Relaxed structures: C34H28N4

Hydrostatic pressure was applied to C34H28N4. The atoms and the lattice relaxed at each pressure.

C34H28N4 (C2/m), relaxed in r2SCAN+D3(BJ) (our DFT code) (doubtful: two programs disagree under rVV10):
{"group": "C2/m", "cell": {"a": 19.114, "b": 6.658, "c": 12.625, "beta": 127.4}, "sites": [["C", "4i", 0.0147, 0.5, 0.9038], ["C", "4i", 0.0386, 0, 0.2317], ["C", "4i", 0.0465, 0, 0.0449], ["C", "4i", 0.051, 0, 0.8549], ["C", "4i", 0.0709, 0.5, 0.1354], ["C", "4i", 0.0857, 0.5, 0.0388], ["C", "4i", 0.0905, 0, 0.1848], ["C", "4i", 0.0967, 0, 0.9961], ["C", "4i", 0.1232, 0.5, 0.7437], ["C", "4i", 0.1431, 0.5, 0.2733], ["C", "4i", 0.167, 0.5, 0.6749], ["C", "4i", 0.1731, 0.5, 0.0789], ["C", "4i", 0.1825, 0, 0.2714], ["C", "4i", 0.1887, 0, 0.0872], ["C", "4i", 0.2326, 0, 0.2245], ["C", "8j", 0.1372, 0.3116, 0.5869], ["H", "4i", 0.0259, 0.5, 0.8297], ["H", "4i", 0.0518, 0.5, 0.6678], ["H", "4i", 0.0726, 0, 0.3385], ["H", "4i", 0.0899, 0, 0.8186], ["H", "4i", 0.2148, 0, 0.3775], ["H", "4i", 0.2251, 0, 0.0471], ["H", "8j", 0.0656, 0.3116, 0.5129], ["H", "8j", 0.1412, 0.3666, 0.8057], ["H", "8j", 0.1564, 0.1758, 0.6469], ["H", "8j", 0.1658, 0.3054, 0.5341], ["N", "4i", 0.2016, 0.5, 0.3854], ["N", "4i", 0.2443, 0.5, 0.1124]]}

C34H28N4 (C2/m), relaxed in rVV10 (our DFT code) (doubtful: two programs disagree under rVV10):
{"group": "C2/m", "cell": {"a": 19.073, "b": 6.639, "c": 12.553, "beta": 127.1}, "sites": [["C", "4i", 0.0151, 0.5, 0.9029], ["C", "4i", 0.0385, 0, 0.2339], ["C", "4i", 0.0467, 0, 0.0451], ["C", "4i", 0.0516, 0, 0.8531], ["C", "4i", 0.071, 0.5, 0.1365], ["C", "4i", 0.0863, 0.5, 0.0389], ["C", "4i", 0.0907, 0, 0.1862], ["C", "4i", 0.0973, 0, 0.9955], ["C", "4i", 0.1213, 0.5, 0.7433], ["C", "4i", 0.1434, 0.5, 0.2752], ["C", "4i", 0.1655, 0.5, 0.6733], ["C", "4i", 0.1743, 0.5, 0.0797], ["C", "4i", 0.1831, 0, 0.2731], ["C", "4i", 0.1897, 0, 0.0871], ["C", "4i", 0.2336, 0, 0.2256], ["C", "8j", 0.1355, 0.3093, 0.5848], ["H", "4i", 0.0265, 0.5, 0.828], ["H", "4i", 0.0495, 0.5, 0.6673], ["H", "4i", 0.0725, 0, 0.3417], ["H", "4i", 0.0908, 0, 0.8163], ["H", "4i", 0.2154, 0, 0.3802], ["H", "4i", 0.2263, 0, 0.0463], ["H", "8j", 0.0636, 0.3093, 0.5099], ["H", "8j", 0.1393, 0.3653, 0.8059], ["H", "8j", 0.1544, 0.1724, 0.6455], ["H", "8j", 0.1647, 0.3016, 0.5317], ["N", "4i", 0.2024, 0.5, 0.3883], ["N", "4i", 0.2464, 0.5, 0.1149]]}

C34H28N4 (C2/m), relaxed in BEEF-vdW (VASP):
{"group": "C2/m", "cell": {"a": 19.605, "b": 7.09, "c": 12.992, "beta": 127.99}, "sites": [["C", "4i", 0.0134, 0.5, 0.9054], ["C", "4i", 0.0385, 0, 0.227], ["C", "4i", 0.046, 0, 0.0447], ["C", "4i", 0.05, 0, 0.859], ["C", "4i", 0.0707, 0.5, 0.1334], ["C", "4i", 0.0844, 0.5, 0.0381], ["C", "4i", 0.0897, 0, 0.1822], ["C", "4i", 0.0954, 0, 0.998], ["C", "4i", 0.127, 0.5, 0.7431], ["C", "4i", 0.1423, 0.5, 0.2691], ["C", "4i", 0.1701, 0.5, 0.0768], ["C", "4i", 0.1703, 0.5, 0.6763], ["C", "4i", 0.1806, 0, 0.2683], ["C", "4i", 0.1864, 0, 0.0886], ["C", "4i", 0.2302, 0, 0.2237], ["C", "8j", 0.1401, 0.3212, 0.5897], ["H", "4i", 0.0236, 0.5, 0.8326], ["H", "4i", 0.0567, 0.5, 0.6684], ["H", "4i", 0.0718, 0, 0.3316], ["H", "4i", 0.0878, 0, 0.8237], ["H", "4i", 0.2121, 0, 0.372], ["H", "4i", 0.2218, 0, 0.0498], ["H", "8j", 0.0696, 0.3214, 0.5167], ["H", "8j", 0.1446, 0.3746, 0.8038], ["H", "8j", 0.1588, 0.1937, 0.6487], ["H", "8j", 0.1677, 0.3135, 0.5383], ["N", "4i", 0.2007, 0.5, 0.3799], ["N", "4i", 0.2401, 0.5, 0.1088]]}

C34H28N4 (C2/m), relaxed in r2SCAN+D3(BJ)-ATM (our DFT code):
{"group": "C2/m", "cell": {"a": 19.2, "b": 6.7, "c": 12.69, "beta": 127.49}, "sites": [["C", "4i", 0.0146, 0.5, 0.9044], ["C", "4i", 0.0387, 0, 0.2307], ["C", "4i", 0.0464, 0, 0.0448], ["C", "4i", 0.0507, 0, 0.8556], ["C", "4i", 0.0707, 0.5, 0.135], ["C", "4i", 0.0854, 0.5, 0.0388], ["C", "4i", 0.0904, 0, 0.1841], ["C", "4i", 0.0963, 0, 0.9963], ["C", "4i", 0.1244, 0.5, 0.7444], ["C", "4i", 0.1427, 0.5, 0.2724], ["C", "4i", 0.168, 0.5, 0.6759], ["C", "4i", 0.1725, 0.5, 0.0787], ["C", "4i", 0.1821, 0, 0.2704], ["C", "4i", 0.1881, 0, 0.0871], ["C", "4i", 0.2319, 0, 0.2238], ["C", "8j", 0.1382, 0.3128, 0.5883], ["H", "4i", 0.0258, 0.5, 0.8307], ["H", "4i", 0.0532, 0.5, 0.6687], ["H", "4i", 0.0726, 0, 0.3371], ["H", "4i", 0.0894, 0, 0.8195], ["H", "4i", 0.2143, 0, 0.3762], ["H", "4i", 0.2243, 0, 0.0471], ["H", "8j", 0.0668, 0.3127, 0.5148], ["H", "8j", 0.1423, 0.3675, 0.8062], ["H", "8j", 0.1575, 0.1778, 0.648], ["H", "8j", 0.1664, 0.3069, 0.5355], ["N", "4i", 0.2008, 0.5, 0.3843], ["N", "4i", 0.2433, 0.5, 0.1114]]}

C34H28N4 (C2/m), relaxed in HSE06+D3(BJ) (our DFT code):
{"group": "C2/m", "cell": {"a": 19.129, "b": 6.735, "c": 12.67, "beta": 127.53}, "sites": [["C", "4i", 0.0149, 0.5, 0.905], ["C", "4i", 0.0383, 0, 0.2303], ["C", "4i", 0.0465, 0, 0.045], ["C", "4i", 0.051, 0, 0.8561], ["C", "4i", 0.0706, 0.5, 0.1348], ["C", "4i", 0.0856, 0.5, 0.0394], ["C", "4i", 0.0904, 0, 0.1841], ["C", "4i", 0.0966, 0, 0.997], ["C", "4i", 0.124, 0.5, 0.7437], ["C", "4i", 0.1426, 0.5, 0.273], ["C", "4i", 0.1675, 0.5, 0.6752], ["C", "4i", 0.1732, 0.5, 0.0797], ["C", "4i", 0.1822, 0, 0.2707], ["C", "4i", 0.1885, 0, 0.0879], ["C", "4i", 0.2323, 0, 0.2246], ["C", "8j", 0.1376, 0.3142, 0.5878], ["H", "4i", 0.0264, 0.5, 0.8315], ["H", "4i", 0.0525, 0.5, 0.6682], ["H", "4i", 0.0721, 0, 0.3368], ["H", "4i", 0.09, 0, 0.8203], ["H", "4i", 0.2144, 0, 0.3766], ["H", "4i", 0.225, 0, 0.0482], ["H", "8j", 0.0659, 0.3138, 0.5138], ["H", "8j", 0.142, 0.3682, 0.8056], ["H", "8j", 0.1568, 0.18, 0.6477], ["H", "8j", 0.1661, 0.3075, 0.5352], ["N", "4i", 0.2002, 0.5, 0.3847], ["N", "4i", 0.2438, 0.5, 0.112]]}

C34H28N4 (C2/m), relaxed in LDA (SIESTA):
{"group": "C2/m", "cell": {"a": 18.607, "b": 6.183, "c": 12.188, "beta": 126.09}, "sites": [["C", "4i", 0.0169, 0.5, 0.9003], ["C", "4i", 0.0375, 0, 0.2393], ["C", "4i", 0.0472, 0, 0.0455], ["C", "4i", 0.0542, 0, 0.849], ["C", "4i", 0.0708, 0.5, 0.1386], ["C", "4i", 0.0878, 0.5, 0.0392], ["C", "4i", 0.0906, 0, 0.1889], ["C", "4i", 0.0989, 0, 0.9937], ["C", "4i", 0.1187, 0.5, 0.745], ["C", "4i", 0.1435, 0.5, 0.2796], ["C", "4i", 0.163, 0.5, 0.672], ["C", "4i", 0.1779, 0.5, 0.082], ["C", "4i", 0.1842, 0, 0.277], ["C", "4i", 0.1925, 0, 0.0859], ["C", "4i", 0.236, 0, 0.2272], ["C", "8j", 0.1339, 0.2978, 0.5829], ["H", "4i", 0.0303, 0.5, 0.8224], ["H", "4i", 0.0443, 0.5, 0.667], ["H", "4i", 0.0725, 0, 0.3518], ["H", "4i", 0.0962, 0, 0.811], ["H", "4i", 0.2174, 0, 0.389], ["H", "4i", 0.2313, 0, 0.0428], ["H", "8j", 0.0595, 0.2965, 0.5055], ["H", "8j", 0.1374, 0.3519, 0.8102], ["H", "8j", 0.1535, 0.1479, 0.6463], ["H", "8j", 0.165, 0.2907, 0.5271], ["N", "4i", 0.2029, 0.5, 0.3963], ["N", "4i", 0.2472, 0, 0.8801]]}

C34H28N4 (C2/m), at 1.5 GPa, relaxed in r2SCAN+D3(BJ) (our DFT code) (doubtful: two programs disagree under rVV10):
{"group": "C2/m", "cell": {"a": 18.69, "b": 6.351, "c": 12.173, "beta": 126.92}, "sites": [["C", "4i", 0.0139, 0.5, 0.8987], ["C", "4i", 0.0398, 0, 0.24], ["C", "4i", 0.0472, 0, 0.0455], ["C", "4i", 0.0512, 0, 0.8478], ["C", "4i", 0.0723, 0.5, 0.1382], ["C", "4i", 0.0865, 0.5, 0.037], ["C", "4i", 0.0919, 0, 0.1896], ["C", "4i", 0.0977, 0, 0.9934], ["C", "4i", 0.1186, 0.5, 0.7426], ["C", "4i", 0.1469, 0.5, 0.2788], ["C", "4i", 0.1625, 0.5, 0.6698], ["C", "4i", 0.1755, 0.5, 0.0784], ["C", "4i", 0.1852, 0, 0.2773], ["C", "4i", 0.1912, 0, 0.0862], ["C", "4i", 0.2357, 0, 0.2277], ["C", "8j", 0.1323, 0.3028, 0.5794], ["H", "4i", 0.0242, 0.5, 0.8206], ["H", "4i", 0.0461, 0.5, 0.6657], ["H", "4i", 0.0748, 0, 0.3503], ["H", "4i", 0.0905, 0, 0.8093], ["H", "4i", 0.2181, 0, 0.3866], ["H", "4i", 0.228, 0, 0.0439], ["H", "8j", 0.0596, 0.3021, 0.5034], ["H", "8j", 0.1372, 0.3602, 0.8066], ["H", "8j", 0.1518, 0.1612, 0.6416], ["H", "8j", 0.1618, 0.2958, 0.5249], ["N", "4i", 0.2086, 0.5, 0.3925], ["N", "4i", 0.249, 0.5, 0.1169]]}

C34H28N4 (C2/m), at 1.5 GPa, relaxed in rVV10 (our DFT code) (doubtful: two programs disagree under rVV10):
{"group": "C2/m", "cell": {"a": 18.704, "b": 6.357, "c": 12.185, "beta": 126.86}, "sites": [["C", "4i", 0.0141, 0.5, 0.8983], ["C", "4i", 0.0396, 0, 0.2409], ["C", "4i", 0.0474, 0, 0.0457], ["C", "4i", 0.0519, 0, 0.8474], ["C", "4i", 0.0726, 0.5, 0.1388], ["C", "4i", 0.087, 0.5, 0.0371], ["C", "4i", 0.0921, 0, 0.1904], ["C", "4i", 0.0984, 0, 0.9937], ["C", "4i", 0.1166, 0.5, 0.7409], ["C", "4i", 0.1474, 0.5, 0.2799], ["C", "4i", 0.1608, 0.5, 0.6677], ["C", "4i", 0.1765, 0.5, 0.079], ["C", "4i", 0.1859, 0, 0.2787], ["C", "4i", 0.1923, 0, 0.087], ["C", "4i", 0.2369, 0, 0.2291], ["C", "8j", 0.1305, 0.3012, 0.577], ["H", "4i", 0.0243, 0.5, 0.8197], ["H", "4i", 0.0436, 0.5, 0.664], ["H", "4i", 0.0746, 0, 0.3517], ["H", "4i", 0.0915, 0, 0.8088], ["H", "4i", 0.2187, 0, 0.3884], ["H", "4i", 0.2293, 0, 0.0446], ["H", "8j", 0.0575, 0.3005, 0.5], ["H", "8j", 0.1353, 0.3593, 0.8053], ["H", "8j", 0.1496, 0.1589, 0.6397], ["H", "8j", 0.1607, 0.2925, 0.5229], ["N", "4i", 0.2096, 0.5, 0.3943], ["N", "4i", 0.2493, 0, 0.8813]]}

C34H28N4 (C2/m), at 1.5 GPa, relaxed in BEEF-vdW (VASP):
{"group": "C2/m", "cell": {"a": 19.123, "b": 6.613, "c": 12.492, "beta": 127.53}, "sites": [["C", "4i", 0.0129, 0.5, 0.9004], ["C", "4i", 0.0399, 0, 0.2358], ["C", "4i", 0.0467, 0, 0.0454], ["C", "4i", 0.0502, 0, 0.8517], ["C", "4i", 0.0722, 0.5, 0.1366], ["C", "4i", 0.0854, 0.5, 0.0368], ["C", "4i", 0.0915, 0, 0.1875], ["C", "4i", 0.0967, 0, 0.9953], ["C", "4i", 0.1217, 0.5, 0.7419], ["C", "4i", 0.1459, 0.5, 0.2756], ["C", "4i", 0.1648, 0.5, 0.6707], ["C", "4i", 0.1727, 0.5, 0.0763], ["C", "4i", 0.1839, 0, 0.275], ["C", "4i", 0.1892, 0, 0.0877], ["C", "4i", 0.2339, 0, 0.2274], ["C", "8j", 0.1341, 0.3086, 0.5815], ["H", "4i", 0.0223, 0.5, 0.8237], ["H", "4i", 0.0502, 0.5, 0.6663], ["H", "4i", 0.0741, 0, 0.344], ["H", "4i", 0.0884, 0, 0.8139], ["H", "4i", 0.2162, 0, 0.3821], ["H", "4i", 0.2251, 0, 0.0467], ["H", "8j", 0.0624, 0.3087, 0.5062], ["H", "8j", 0.1401, 0.3657, 0.8048], ["H", "8j", 0.1528, 0.1726, 0.6426], ["H", "8j", 0.1627, 0.2996, 0.5283], ["N", "4i", 0.2067, 0.5, 0.3889], ["N", "4i", 0.2446, 0.5, 0.1111]]}

C34H28N4 (C2/m), at 1.5 GPa, relaxed in r2SCAN+D3(BJ)-ATM (our DFT code):
{"group": "C2/m", "cell": {"a": 18.731, "b": 6.374, "c": 12.207, "beta": 126.98}, "sites": [["C", "4i", 0.0139, 0.5, 0.8991], ["C", "4i", 0.0398, 0, 0.2394], ["C", "4i", 0.0471, 0, 0.0454], ["C", "4i", 0.0511, 0, 0.8483], ["C", "4i", 0.0722, 0.5, 0.138], ["C", "4i", 0.0864, 0.5, 0.037], ["C", "4i", 0.0918, 0, 0.1892], ["C", "4i", 0.0976, 0, 0.9936], ["C", "4i", 0.1191, 0.5, 0.7427], ["C", "4i", 0.1467, 0.5, 0.2784], ["C", "4i", 0.1629, 0.5, 0.6703], ["C", "4i", 0.1752, 0.5, 0.0783], ["C", "4i", 0.185, 0, 0.2769], ["C", "4i", 0.1909, 0, 0.0862], ["C", "4i", 0.2354, 0, 0.2274], ["C", "8j", 0.1327, 0.3035, 0.58], ["H", "4i", 0.0243, 0.5, 0.8212], ["H", "4i", 0.0467, 0.5, 0.6659], ["H", "4i", 0.0747, 0, 0.3495], ["H", "4i", 0.0903, 0, 0.8099], ["H", "4i", 0.2179, 0, 0.386], ["H", "4i", 0.2276, 0, 0.044], ["H", "8j", 0.0602, 0.3029, 0.5042], ["H", "8j", 0.1377, 0.3607, 0.8066], ["H", "8j", 0.1522, 0.1624, 0.6421], ["H", "8j", 0.1622, 0.2965, 0.5257], ["N", "4i", 0.2081, 0.5, 0.392], ["N", "4i", 0.2484, 0.5, 0.1162]]}

C34H28N4 (C2/m), at 1.5 GPa, relaxed in HSE06+D3(BJ) (our DFT code):
{"group": "C2/m", "cell": {"a": 18.654, "b": 6.384, "c": 12.207, "beta": 127.01}, "sites": [["C", "4i", 0.0144, 0.5, 0.9], ["C", "4i", 0.0391, 0, 0.2384], ["C", "4i", 0.0473, 0, 0.0457], ["C", "4i", 0.0518, 0, 0.8495], ["C", "4i", 0.072, 0.5, 0.1377], ["C", "4i", 0.0866, 0.5, 0.0378], ["C", "4i", 0.0917, 0, 0.189], ["C", "4i", 0.0981, 0, 0.9947], ["C", "4i", 0.1184, 0.5, 0.7416], ["C", "4i", 0.1464, 0.5, 0.2787], ["C", "4i", 0.1623, 0.5, 0.6694], ["C", "4i", 0.176, 0.5, 0.0795], ["C", "4i", 0.185, 0, 0.277], ["C", "4i", 0.1915, 0, 0.0875], ["C", "4i", 0.2359, 0, 0.2283], ["C", "8j", 0.1322, 0.3042, 0.5797], ["H", "4i", 0.0252, 0.5, 0.8226], ["H", "4i", 0.0457, 0.5, 0.665], ["H", "4i", 0.0737, 0, 0.3483], ["H", "4i", 0.0915, 0, 0.8117], ["H", "4i", 0.2178, 0, 0.386], ["H", "4i", 0.2287, 0, 0.0458], ["H", "8j", 0.0593, 0.3033, 0.5034], ["H", "8j", 0.137, 0.361, 0.8055], ["H", "8j", 0.1514, 0.1634, 0.6418], ["H", "8j", 0.1619, 0.2964, 0.5257], ["N", "4i", 0.2071, 0.5, 0.3923], ["N", "4i", 0.249, 0.5, 0.1164]]}

C34H28N4 (C2/m), at 1.5 GPa, relaxed in LDA (SIESTA):
{"group": "C2/m", "cell": {"a": 18.332, "b": 6.033, "c": 11.907, "beta": 125.99}, "sites": [["C", "4i", 0.0158, 0.5, 0.8962], ["C", "4i", 0.0389, 0, 0.2452], ["C", "4i", 0.0477, 0, 0.0458], ["C", "4i", 0.0539, 0, 0.8439], ["C", "4i", 0.0723, 0.5, 0.1404], ["C", "4i", 0.0883, 0.5, 0.0374], ["C", "4i", 0.0919, 0, 0.1922], ["C", "4i", 0.0996, 0, 0.9918], ["C", "4i", 0.1149, 0.5, 0.7429], ["C", "4i", 0.1475, 0.5, 0.2829], ["C", "4i", 0.1592, 0.5, 0.6676], ["C", "4i", 0.1796, 0.5, 0.0814], ["C", "4i", 0.1866, 0, 0.2812], ["C", "4i", 0.1944, 0, 0.0854], ["C", "4i", 0.2386, 0, 0.2296], ["C", "8j", 0.1299, 0.2934, 0.5768], ["H", "4i", 0.028, 0.5, 0.815], ["H", "4i", 0.0395, 0.5, 0.664], ["H", "4i", 0.0749, 0, 0.3603], ["H", "4i", 0.0962, 0, 0.8045], ["H", "4i", 0.2202, 0, 0.3955], ["H", "4i", 0.2334, 0, 0.0408], ["H", "8j", 0.0547, 0.2919, 0.4967], ["H", "8j", 0.1341, 0.3481, 0.8096], ["H", "8j", 0.1492, 0.1411, 0.6422], ["H", "8j", 0.1626, 0.2838, 0.5214], ["N", "4i", 0.2106, 0.5, 0.4002], ["N", "4i", 0.2437, 0, 0.8758]]}

C34H28N4 (C2/m), at 3 GPa, relaxed in r2SCAN+D3(BJ) (our DFT code):
{"group": "C2/m", "cell": {"a": 18.459, "b": 6.186, "c": 11.92, "beta": 126.77}, "sites": [["C", "4i", 0.013, 0.5, 0.8952], ["C", "4i", 0.0411, 0, 0.2453], ["C", "4i", 0.0475, 0, 0.0457], ["C", "4i", 0.0508, 0, 0.843], ["C", "4i", 0.0734, 0.5, 0.1397], ["C", "4i", 0.0868, 0.5, 0.0354], ["C", "4i", 0.093, 0, 0.1924], ["C", "4i", 0.0982, 0, 0.9915], ["C", "4i", 0.1161, 0.5, 0.7421], ["C", "4i", 0.1498, 0.5, 0.2817], ["C", "4i", 0.1597, 0.5, 0.6669], ["C", "4i", 0.1768, 0.5, 0.0778], ["C", "4i", 0.1871, 0, 0.2807], ["C", "4i", 0.1925, 0, 0.0852], ["C", "4i", 0.2377, 0, 0.2293], ["C", "8j", 0.1292, 0.2982, 0.5748], ["H", "4i", 0.0223, 0.5, 0.8143], ["H", "4i", 0.0428, 0.5, 0.6646], ["H", "4i", 0.0769, 0, 0.3578], ["H", "4i", 0.0901, 0, 0.8029], ["H", "4i", 0.2205, 0, 0.392], ["H", "4i", 0.2295, 0, 0.0416], ["H", "8j", 0.0559, 0.2966, 0.4977], ["H", "8j", 0.1352, 0.3565, 0.8075], ["H", "8j", 0.1492, 0.1534, 0.6385], ["H", "8j", 0.1591, 0.2912, 0.5192], ["N", "4i", 0.2141, 0.5, 0.3958], ["N", "4i", 0.2483, 0, 0.8798]]}

C34H28N4 (C2/m), at 3 GPa, relaxed in rVV10 (our DFT code):
{"group": "C2/m", "cell": {"a": 18.5, "b": 6.202, "c": 11.942, "beta": 126.68}, "sites": [["C", "4i", 0.013, 0.5, 0.8948], ["C", "4i", 0.0408, 0, 0.246], ["C", "4i", 0.0477, 0, 0.0459], ["C", "4i", 0.0514, 0, 0.8428], ["C", "4i", 0.0737, 0.5, 0.1402], ["C", "4i", 0.0872, 0.5, 0.0353], ["C", "4i", 0.093, 0, 0.1931], ["C", "4i", 0.0986, 0, 0.9917], ["C", "4i", 0.1149, 0.5, 0.741], ["C", "4i", 0.1502, 0.5, 0.2824], ["C", "4i", 0.1587, 0.5, 0.6654], ["C", "4i", 0.1774, 0.5, 0.0779], ["C", "4i", 0.1874, 0, 0.2817], ["C", "4i", 0.1932, 0, 0.0858], ["C", "4i", 0.2384, 0, 0.2304], ["C", "8j", 0.1281, 0.2968, 0.5731], ["H", "4i", 0.0221, 0.5, 0.8133], ["H", "4i", 0.0413, 0.5, 0.6636], ["H", "4i", 0.0764, 0, 0.3587], ["H", "4i", 0.091, 0, 0.8027], ["H", "4i", 0.2206, 0, 0.3933], ["H", "4i", 0.2304, 0, 0.0421], ["H", "8j", 0.0545, 0.2955, 0.4951], ["H", "8j", 0.134, 0.3557, 0.8066], ["H", "8j", 0.1475, 0.1516, 0.6372], ["H", "8j", 0.1586, 0.2879, 0.5178], ["N", "4i", 0.215, 0.5, 0.3969], ["N", "4i", 0.2471, 0, 0.8786]]}

C34H28N4 (C2/m), at 3 GPa, relaxed in BEEF-vdW (VASP):
{"group": "C2/m", "cell": {"a": 18.839, "b": 6.374, "c": 12.219, "beta": 127.3}, "sites": [["C", "4i", 0.0125, 0.5, 0.8974], ["C", "4i", 0.0412, 0, 0.2411], ["C", "4i", 0.0472, 0, 0.0456], ["C", "4i", 0.0499, 0, 0.8468], ["C", "4i", 0.0732, 0.5, 0.1383], ["C", "4i", 0.086, 0.5, 0.0358], ["C", "4i", 0.0927, 0, 0.1903], ["C", "4i", 0.0973, 0, 0.9933], ["C", "4i", 0.1187, 0.5, 0.742], ["C", "4i", 0.1484, 0.5, 0.2791], ["C", "4i", 0.1616, 0.5, 0.6682], ["C", "4i", 0.1745, 0.5, 0.0763], ["C", "4i", 0.1861, 0, 0.2783], ["C", "4i", 0.1908, 0, 0.0864], ["C", "4i", 0.2362, 0, 0.2288], ["C", "8j", 0.1306, 0.3021, 0.5773], ["H", "4i", 0.0213, 0.5, 0.8182], ["H", "4i", 0.0462, 0.5, 0.666], ["H", "4i", 0.0762, 0, 0.3514], ["H", "4i", 0.0882, 0, 0.8074], ["H", "4i", 0.219, 0, 0.3874], ["H", "4i", 0.2269, 0, 0.044], ["H", "8j", 0.0581, 0.3014, 0.5011], ["H", "8j", 0.1376, 0.3607, 0.8062], ["H", "8j", 0.1498, 0.1616, 0.6399], ["H", "8j", 0.1596, 0.2932, 0.5229], ["N", "4i", 0.211, 0.5, 0.3935], ["N", "4i", 0.2479, 0.5, 0.1141]]}

C34H28N4 (C2/m), at 3 GPa, relaxed in r2SCAN+D3(BJ)-ATM (our DFT code):
{"group": "C2/m", "cell": {"a": 18.491, "b": 6.204, "c": 11.949, "beta": 126.82}, "sites": [["C", "4i", 0.013, 0.5, 0.8955], ["C", "4i", 0.0412, 0, 0.2449], ["C", "4i", 0.0475, 0, 0.0456], ["C", "4i", 0.0507, 0, 0.8434], ["C", "4i", 0.0734, 0.5, 0.1396], ["C", "4i", 0.0868, 0.5, 0.0355], ["C", "4i", 0.093, 0, 0.1922], ["C", "4i", 0.098, 0, 0.9916], ["C", "4i", 0.1164, 0.5, 0.7423], ["C", "4i", 0.1497, 0.5, 0.2814], ["C", "4i", 0.16, 0.5, 0.6673], ["C", "4i", 0.1766, 0.5, 0.0778], ["C", "4i", 0.187, 0, 0.2804], ["C", "4i", 0.1923, 0, 0.0852], ["C", "4i", 0.2375, 0, 0.2291], ["C", "8j", 0.1295, 0.2987, 0.5753], ["H", "4i", 0.0223, 0.5, 0.8148], ["H", "4i", 0.0432, 0.5, 0.6648], ["H", "4i", 0.077, 0, 0.3571], ["H", "4i", 0.0899, 0, 0.8034], ["H", "4i", 0.2204, 0, 0.3914], ["H", "4i", 0.2292, 0, 0.0417], ["H", "8j", 0.0562, 0.2972, 0.4983], ["H", "8j", 0.1355, 0.3569, 0.8075], ["H", "8j", 0.1495, 0.1542, 0.6388], ["H", "8j", 0.1593, 0.2918, 0.5198], ["N", "4i", 0.2137, 0.5, 0.3956], ["N", "4i", 0.2487, 0, 0.8803]]}

C34H28N4 (C2/m), at 3 GPa, relaxed in HSE06+D3(BJ) (our DFT code):
{"group": "C2/m", "cell": {"a": 18.409, "b": 6.202, "c": 11.951, "beta": 126.8}, "sites": [["C", "4i", 0.0137, 0.5, 0.8967], ["C", "4i", 0.0402, 0, 0.2436], ["C", "4i", 0.0477, 0, 0.0459], ["C", "4i", 0.0516, 0, 0.8448], ["C", "4i", 0.073, 0.5, 0.1393], ["C", "4i", 0.0871, 0.5, 0.0365], ["C", "4i", 0.0927, 0, 0.1918], ["C", "4i", 0.0986, 0, 0.9928], ["C", "4i", 0.1158, 0.5, 0.7413], ["C", "4i", 0.1491, 0.5, 0.2817], ["C", "4i", 0.1595, 0.5, 0.6666], ["C", "4i", 0.1775, 0.5, 0.0791], ["C", "4i", 0.1869, 0, 0.2803], ["C", "4i", 0.1929, 0, 0.0864], ["C", "4i", 0.2378, 0, 0.2298], ["C", "8j", 0.1291, 0.299, 0.5753], ["H", "4i", 0.0237, 0.5, 0.8167], ["H", "4i", 0.0423, 0.5, 0.6642], ["H", "4i", 0.0757, 0, 0.3556], ["H", "4i", 0.0913, 0, 0.8055], ["H", "4i", 0.2201, 0, 0.3912], ["H", "4i", 0.2303, 0, 0.0435], ["H", "8j", 0.0556, 0.2975, 0.4978], ["H", "8j", 0.1349, 0.3569, 0.8064], ["H", "8j", 0.1487, 0.1547, 0.6388], ["H", "8j", 0.1594, 0.291, 0.5204], ["N", "4i", 0.2121, 0.5, 0.3959], ["N", "4i", 0.2481, 0, 0.8803]]}

C34H28N4 (C2/m), at 3 GPa, relaxed in LDA (SIESTA):
{"group": "C2/m", "cell": {"a": 18.247, "b": 5.936, "c": 11.7, "beta": 126.49}, "sites": [["C", "4i", 0.0133, 0.5, 0.8916], ["C", "4i", 0.0433, 0, 0.2527], ["C", "4i", 0.0481, 0, 0.0457], ["C", "4i", 0.0505, 0, 0.8366], ["C", "4i", 0.0745, 0.5, 0.1426], ["C", "4i", 0.0881, 0.5, 0.0353], ["C", "4i", 0.0945, 0, 0.1956], ["C", "4i", 0.0986, 0, 0.9882], ["C", "4i", 0.1132, 0.5, 0.7441], ["C", "4i", 0.153, 0.5, 0.2868], ["C", "4i", 0.1561, 0.5, 0.6657], ["C", "4i", 0.18, 0.5, 0.0799], ["C", "4i", 0.1901, 0, 0.2845], ["C", "4i", 0.1944, 0, 0.0823], ["C", "4i", 0.2407, 0, 0.23], ["C", "8j", 0.1261, 0.2909, 0.5726], ["H", "4i", 0.0233, 0.5, 0.8069], ["H", "4i", 0.037, 0.5, 0.6642], ["H", "4i", 0.0816, 0, 0.3706], ["H", "4i", 0.0916, 0, 0.7945], ["H", "4i", 0.2252, 0, 0.4015], ["H", "4i", 0.2325, 0, 0.0353], ["H", "8j", 0.0501, 0.2885, 0.4903], ["H", "8j", 0.1335, 0.3457, 0.8124], ["H", "8j", 0.146, 0.137, 0.6399], ["H", "8j", 0.159, 0.2808, 0.5168], ["N", "4i", 0.221, 0.5, 0.4034], ["N", "4i", 0.2421, 0, 0.8732]]}

C34H28N4 (C2/m), at 6 GPa, relaxed in r2SCAN+D3(BJ) (our DFT code):
{"group": "C2/m", "cell": {"a": 18.232, "b": 5.985, "c": 11.6, "beta": 127.1}, "sites": [["C", "4i", 0.0106, 0.5, 0.8895], ["C", "4i", 0.0459, 0, 0.2548], ["C", "4i", 0.0475, 0, 0.8336], ["C", "4i", 0.0482, 0, 0.0456], ["C", "4i", 0.0758, 0.5, 0.1425], ["C", "4i", 0.0871, 0.5, 0.033], ["C", "4i", 0.0961, 0, 0.1969], ["C", "4i", 0.0975, 0, 0.9869], ["C", "4i", 0.1131, 0.5, 0.7435], ["C", "4i", 0.1553, 0.5, 0.6641], ["C", "4i", 0.1556, 0.5, 0.2868], ["C", "4i", 0.1783, 0.5, 0.0769], ["C", "4i", 0.1914, 0, 0.2852], ["C", "4i", 0.1933, 0, 0.0815], ["C", "4i", 0.2408, 0, 0.2301], ["C", "8j", 0.1241, 0.2933, 0.5688], ["H", "4i", 0.0174, 0.5, 0.8039], ["H", "4i", 0.0386, 0.5, 0.665], ["H", "4i", 0.0842, 0, 0.3708], ["H", "4i", 0.0857, 0, 0.7899], ["H", "4i", 0.2267, 0, 0.4], ["H", "4i", 0.2296, 0, 0.0351], ["H", "8j", 0.0496, 0.289, 0.4899], ["H", "8j", 0.1334, 0.3518, 0.8111], ["H", "8j", 0.1457, 0.1441, 0.6345], ["H", "8j", 0.1537, 0.2891, 0.511], ["N", "4i", 0.2246, 0.5, 0.4007], ["N", "4i", 0.2449, 0, 0.8746]]}
